Relaxed structures: Zr3Cu4Si4

In Zr3Cu4Si4, one Zr atom in 9 (12-fold site) was replaced by Hf, Ta or W. All runs used one cell of 33 atoms, in which the atoms and the lattice relaxed.

Zr3Cu4Si4 (C2/m), relaxed in r2SCAN:
{"group": "C2/m", "cell": {"a": 7.481, "b": 13.065, "c": 3.929, "beta": 121.66}, "sites": [["Cu", "8j", 0.1917, 0.1695, 0.6919], ["Si", "4g", 0, 0.2155, 0], ["Si", "4i", 0.1906, 0.5, 0.191], ["Zr", "2a", 0, 0, 0], ["Zr", "4h", 0, 0.3749, 0.5]]}

Zr3Cu4Si4 (C2/m), relaxed in PBEsol:
{"group": "C2/m", "cell": {"a": 7.439, "b": 12.989, "c": 3.905, "beta": 121.65}, "sites": [["Cu", "8j", 0.1917, 0.1696, 0.6919], ["Si", "4g", 0, 0.2158, 0], ["Si", "4i", 0.1913, 0.5, 0.1916], ["Zr", "2a", 0, 0, 0], ["Zr", "4h", 0, 0.3753, 0.5]]}

Zr3Cu4Si4 (C2/m), relaxed in r2SCAN+SOC:
{"group": "C2/m", "cell": {"a": 7.479, "b": 13.065, "c": 3.929, "beta": 121.67}, "sites": [["Cu", "8j", 0.1917, 0.1695, 0.6917], ["Si", "4g", 0, 0.2155, 0], ["Si", "4i", 0.1906, 0.5, 0.1908], ["Zr", "2a", 0, 0, 0], ["Zr", "4h", 0, 0.3748, 0.5]]}

Zr3Cu4Si4 (C2/m), relaxed in HSE06:
{"group": "C2/m", "cell": {"a": 7.499, "b": 13.085, "c": 3.932, "beta": 121.61}, "sites": [["Cu", "8j", 0.1919, 0.1694, 0.6921], ["Si", "4g", 0, 0.2155, 0], ["Si", "4i", 0.1901, 0.5, 0.1906], ["Zr", "2a", 0, 0, 0], ["Zr", "4h", 0, 0.375, 0.5]]}

Hf substituting for Zr (12-fold site) in Zr3Cu4Si4 (C2/m), 1 in 9, relaxed in r2SCAN:
33
Lattice="-3.9245 -6.3671 0 1.9622 3.1835 6.5242 -7.8462 6.3654 0" pbc="T T T"
Si -5.883 -4.397 0.002
Si -1.965 -1.97 0.002
Si -5.886 1.969 0.003
Si -5.884 4.396 0.003
Zr -3.924 -3.184 1.63
Zr -7.851 3.177 1.63
Zr -3.919 3.188 1.63
Cu -5.883 -1.213 2.197
Cu -1.961 -1.225 2.23
Cu -9.811 1.21 2.197
Cu -5.88 1.224 2.217
Cu -1.962 1.225 2.23
Cu -5.889 5.141 2.217
Si -7.847 -0.001 2.809
Si -3.92 -0.002 2.819
Si -0.004 0.002 2.819
Si -9.811 3.156 3.71
Si -5.885 3.182 3.713
Si -1.959 3.209 3.71
Cu -3.898 -1.96 4.314
Cu -7.84 1.965 4.318
Cu -3.906 1.955 4.303
Cu -0.026 1.959 4.314
Cu -7.864 4.41 4.303
Cu -3.93 4.4 4.318
Zr -5.888 -0.007 4.892
Hf -1.962 0 4.895
Zr -5.882 6.372 4.892
Zr -1.965 -3.179 6.522
Si -3.916 1.21 6.514
Zr -5.885 3.182 6.522
Zr -1.958 3.179 6.522
Si -7.854 5.155 6.514

Hf substituting for Zr (12-fold site) in Zr3Cu4Si4 (C2/m), 1 in 9, relaxed in PBEsol:
33
Lattice="-3.902 -6.3327 0 1.951 3.1663 6.4876 -7.8018 6.3314 0" pbc="T T T"
Si -5.851 -4.378 0.003
Si -1.952 -1.955 0.003
Si -5.852 1.954 0.003
Si -5.851 4.377 0.003
Zr -3.902 -3.167 1.616
Zr -7.806 3.161 1.616
Zr -3.897 3.17 1.616
Cu -5.851 -1.207 2.186
Cu -1.95 -1.218 2.216
Cu -9.754 1.205 2.186
Cu -5.848 1.217 2.205
Cu -1.951 1.218 2.216
Cu -5.855 5.114 2.205
Si -7.803 -0.001 2.798
Si -3.899 -0.003 2.805
Si -0.002 0.002 2.805
Si -9.755 3.14 3.685
Si -5.852 3.165 3.689
Si -1.948 3.191 3.685
Cu -3.877 -1.949 4.29
Cu -3.885 1.945 4.279
Cu -0.024 1.949 4.29
Cu -7.795 1.954 4.293
Cu -7.818 4.385 4.279
Cu -3.908 4.377 4.293
Zr -5.855 -0.006 4.87
Hf -1.951 0 4.873
Zr -5.848 6.337 4.87
Zr -1.954 -3.162 6.486
Si -3.896 1.208 6.478
Zr -5.852 3.165 6.485
Zr -1.948 3.162 6.486
Si -7.807 5.123 6.478

Hf substituting for Zr (12-fold site) in Zr3Cu4Si4 (C2/m), 1 in 9, relaxed in HSE06:
33
Lattice="-3.93 -6.384 0 1.965 3.192 6.5376 -7.8582 6.3829 0" pbc="T T T"
Si -5.896 -4.407 0.002
Si -1.964 -1.978 0.002
Si -5.895 1.977 0.002
Si -5.893 4.405 0.002
Zr -3.93 -3.192 1.634
Zr -7.861 3.187 1.633
Zr -3.926 3.195 1.633
Cu -5.894 -1.22 2.204
Cu -1.964 -1.228 2.227
Cu -9.824 1.218 2.204
Cu -5.891 1.227 2.218
Cu -1.965 1.228 2.227
Cu -5.897 5.155 2.218
Si -7.859 -0.001 2.816
Si -3.928 -0.002 2.822
Si -0.002 0.002 2.822
Si -9.824 3.172 3.718
Si -5.894 3.191 3.722
Si -1.963 3.21 3.718
Cu -3.911 -1.964 4.325
Cu -7.854 1.969 4.328
Cu -3.918 1.96 4.317
Cu -0.019 1.964 4.325
Cu -7.87 4.422 4.317
Cu -3.934 4.414 4.328
Zr -5.898 -0.005 4.903
Hf -1.965 0 4.904
Zr -5.89 6.388 4.903
Zr -1.967 -3.185 6.535
Si -3.925 1.211 6.531
Zr -5.894 3.191 6.536
Zr -1.962 3.185 6.535
Si -7.862 5.172 6.531

Ta substituting for Zr (12-fold site) in Zr3Cu4Si4 (C2/m), 1 in 9, relaxed in r2SCAN:
33
Lattice="-3.8922 -6.3921 0 1.9461 3.1961 6.5026 -7.7832 6.3914 0" pbc="T T T"
Si -5.813 -4.4 0.004
Si -1.971 -1.993 0.004
Si -5.83 1.982 0.012
Si -5.845 4.409 0.012
Zr -3.892 -3.196 1.594
Zr -7.812 3.146 1.614
Zr -3.863 3.246 1.614
Cu -5.803 -1.18 2.158
Cu -1.942 -1.249 2.244
Cu -9.764 1.179 2.158
Cu -5.797 1.245 2.23
Cu -1.95 1.248 2.244
Cu -5.878 5.146 2.23
Si -7.784 0 2.79
Si -3.843 -0.004 2.84
Si -0.049 0.004 2.84
Si -9.748 3.088 3.683
Si -5.837 3.196 3.697
Si -1.927 3.303 3.683
Cu -3.809 -1.965 4.31
Cu -7.766 1.972 4.315
Cu -3.826 1.968 4.261
Cu -0.083 1.965 4.31
Cu -7.849 4.423 4.261
Cu -3.909 4.419 4.315
Zr -5.824 -0.002 4.87
Zr -5.851 6.393 4.87
Ta -1.946 0 4.963
Si -3.853 1.228 6.461
Zr -5.837 3.196 6.492
Zr -1.925 3.219 6.5
Zr 1.926 3.173 6.5
Si -7.822 5.164 6.461

Ta substituting for Zr (12-fold site) in Zr3Cu4Si4 (C2/m), 1 in 9, relaxed in PBEsol:
33
Lattice="-3.8716 -6.3559 0 1.9358 3.178 6.4673 -7.7419 6.3551 0" pbc="T T T"
Si -5.785 -4.381 0.006
Si -1.958 -1.976 0.006
Si -5.8 1.966 0.013
Si -5.813 4.389 0.013
Zr -3.871 -3.178 1.585
Zr -7.768 3.132 1.6
Zr -3.845 3.222 1.6
Cu -5.777 -1.174 2.143
Cu -9.708 1.172 2.143
Cu -1.931 -1.241 2.233
Cu -5.77 1.238 2.219
Cu -1.94 1.24 2.233
Cu -5.843 5.117 2.219
Si -7.742 -0.001 2.78
Si -3.828 -0.007 2.826
Si -0.043 0.006 2.826
Si -9.695 3.071 3.658
Si -5.807 3.177 3.675
Si -1.918 3.284 3.658
Cu -3.809 1.958 4.238
Cu -7.804 4.397 4.238
Cu -3.79 -1.955 4.288
Cu -7.724 1.96 4.291
Cu -0.081 1.955 4.288
Cu -3.889 4.395 4.291
Zr -5.794 -0.004 4.85
Ta -1.936 0 4.934
Zr -5.819 6.359 4.85
Si -3.836 1.222 6.427
Si -7.777 5.133 6.427
Zr -5.807 3.177 6.458
Zr -1.918 3.198 6.465
Zr 1.918 3.158 6.465

Ta substituting for Zr (12-fold site) in Zr3Cu4Si4 (C2/m), 1 in 9, relaxed in HSE06:
33
Lattice="-3.8942 -6.4132 0 1.9471 3.2066 6.5161 -7.7866 6.4121 0" pbc="T T T"
Si -5.816 -4.409 0.003
Si -1.971 -2.004 0.003
Si -5.832 1.993 0.011
Si -5.848 4.419 0.011
Zr -3.894 -3.207 1.588
Zr -7.816 3.151 1.617
Zr -3.864 3.261 1.617
Cu -1.944 -1.254 2.238
Cu -5.802 -1.187 2.165
Cu -9.773 1.185 2.165
Cu -5.796 1.25 2.23
Cu -1.95 1.253 2.238
Cu -5.884 5.162 2.23
Si -7.787 -0.001 2.795
Si -3.841 -0.002 2.847
Si -0.053 0.001 2.847
Si -9.754 3.1 3.691
Si -5.84 3.206 3.703
Si -1.926 3.311 3.691
Cu -3.815 -1.97 4.322
Cu -7.773 1.976 4.325
Cu -3.829 1.976 4.274
Cu -0.079 1.97 4.322
Cu -7.852 4.436 4.274
Cu -3.908 4.436 4.325
Zr -5.822 0.003 4.879
Zr -5.858 6.409 4.879
Ta -1.947 0 4.989
Si -3.854 1.235 6.477
Zr -5.84 3.206 6.506
Zr -1.924 3.237 6.515
Zr 1.925 3.176 6.515
Si -7.826 5.177 6.477

W substituting for Zr (12-fold site) in Zr3Cu4Si4 (C2/m), 1 in 9, relaxed in r2SCAN:
33
Lattice="-3.8677 -6.4197 0 1.9339 3.2098 6.4898 -7.7337 6.4186 0" pbc="T T T"
Si -5.77 -4.404 0.003
Si -1.964 -2.016 0.003
Zr -3.824 0.034 0
Zr -0.043 -0.034 0
Si -5.782 1.994 0.017
Si -5.818 4.424 0.017
Zr -3.867 -3.21 1.574
Zr -7.78 3.126 1.6
Zr -3.821 3.292 1.6
Cu -5.745 -1.156 2.129
Cu -9.724 1.155 2.129
Cu -5.735 1.261 2.235
Cu -5.866 5.157 2.235
Cu -1.93 -1.272 2.259
Cu -1.937 1.272 2.259
Si -7.734 -0.001 2.776
Si -3.789 -0.003 2.859
Si -0.078 0.002 2.859
Si -9.698 3.034 3.664
Si -5.8 3.209 3.683
Si -1.902 3.385 3.664
Cu -3.765 1.984 4.229
Cu -7.836 4.434 4.229
Cu -3.739 -1.969 4.298
Cu -7.709 1.979 4.315
Cu -0.128 1.968 4.298
Cu -3.892 4.439 4.315
Zr -5.781 0.004 4.856
Zr -5.82 6.414 4.856
W -1.934 0 5.062
Si -3.808 1.242 6.426
Si -7.793 5.176 6.426
Zr -5.8 3.209 6.472

W substituting for Zr (12-fold site) in Zr3Cu4Si4 (C2/m), 1 in 9, relaxed in PBEsol:
33
Lattice="-3.8473 -6.3811 0 1.9236 3.1905 6.4551 -7.6927 6.3799 0" pbc="T T T"
Si -5.74 -4.383 0.006
Si -1.954 -1.998 0.006
Si -5.756 1.977 0.02
Si -5.784 4.402 0.02
Zr -3.847 -3.191 1.567
Zr -7.737 3.114 1.587
Zr -3.802 3.265 1.587
Cu -5.719 -1.148 2.111
Cu -9.667 1.146 2.111
Cu -1.919 -1.263 2.246
Cu -5.709 1.255 2.226
Cu -1.928 1.262 2.246
Cu -5.831 5.125 2.226
Si -7.693 -0.001 2.767
Si -3.775 -0.006 2.845
Si -0.071 0.006 2.845
Si -9.646 3.014 3.639
Si -1.893 3.366 3.639
Si -5.77 3.19 3.663
Cu -3.748 1.972 4.208
Cu -7.791 4.407 4.208
Cu -3.719 -1.96 4.28
Cu -7.665 1.966 4.292
Cu -0.127 1.959 4.28
Cu -3.874 4.413 4.292
Zr -5.752 -0.002 4.837
Zr -5.787 6.382 4.837
W -1.923 0 5.017
Si -3.792 1.234 6.392
Zr -5.77 3.19 6.439
Si -7.747 5.146 6.392
Zr -1.885 3.223 6.454
Zr 1.886 3.158 6.454

W substituting for Zr (12-fold site) in Zr3Cu4Si4 (C2/m), 1 in 9, relaxed in r2SCAN+SOC:
33
Lattice="-3.8692 -6.4164 0 1.9346 3.2082 6.4894 -7.7377 6.416 0" pbc="T T T"
Si -5.773 -4.401 0.003
Si -1.965 -2.015 0.003
Si -5.784 1.993 0.017
Si -5.822 4.423 0.017
Zr -3.869 -3.208 1.574
Zr -7.784 3.125 1.6
Zr -3.823 3.291 1.6
Cu -5.748 -1.156 2.13
Cu -9.728 1.156 2.13
Cu -5.738 1.261 2.234
Cu -5.869 5.155 2.234
Cu -1.931 -1.271 2.26
Cu -1.938 1.27 2.26
Si -7.738 0 2.775
Si -3.792 -0.003 2.858
Si -0.077 0.003 2.858
Si -9.703 3.035 3.664
Si -5.803 3.208 3.683
Si -1.904 3.38 3.664
Cu -3.768 1.983 4.228
Cu -7.839 4.433 4.228
Cu -3.743 -1.967 4.298
Cu -7.713 1.979 4.315
Cu -0.126 1.967 4.298
Cu -3.893 4.437 4.315
Zr -5.784 0.005 4.855
Zr -5.823 6.411 4.855
W -1.934 0 5.061
Si -3.81 1.242 6.426
Si -7.796 5.174 6.426
Zr -5.803 3.208 6.471
Zr -1.892 3.24 6.488
Zr 1.892 3.176 6.488

W substituting for Zr (12-fold site) in Zr3Cu4Si4 (C2/m), 1 in 9, relaxed in HSE06:
33
Lattice="-3.8685 -6.4456 0 1.9343 3.2228 6.5046 -7.7315 6.4423 0" pbc="T T T"
Si -5.776 -4.416 0.001
Si -1.96 -2.031 0.001
Zr -3.816 0.039 0.002
Zr -0.05 -0.04 0.002
Si -5.778 2.006 0.016
Si -5.82 4.435 0.016
Zr -3.868 -3.223 1.561
Zr -7.779 3.126 1.604
Zr -3.82 3.315 1.604
Cu -5.737 -1.163 2.136
Cu -9.729 1.159 2.136
Cu -5.726 1.267 2.237
Cu -5.872 5.174 2.237
Cu -1.93 -1.281 2.255
Cu -1.937 1.28 2.255
Si -7.733 -0.002 2.781
Si -3.783 -0.002 2.868
Si -0.084 0.001 2.868
Si -9.699 3.041 3.672
Si -5.799 3.221 3.69
Si -1.899 3.4 3.672
Cu -3.759 1.994 4.239
Cu -7.84 4.447 4.239
Cu -3.739 -1.974 4.307
Cu -7.71 1.981 4.327
Cu -0.128 1.973 4.307
Cu -3.888 4.46 4.327
Zr -5.773 0.01 4.863
Zr -5.825 6.431 4.863
W -1.933 -0.001 5.111
Si -3.806 1.253 6.442
Si -7.792 5.188 6.442
Zr -5.799 3.221 6.487
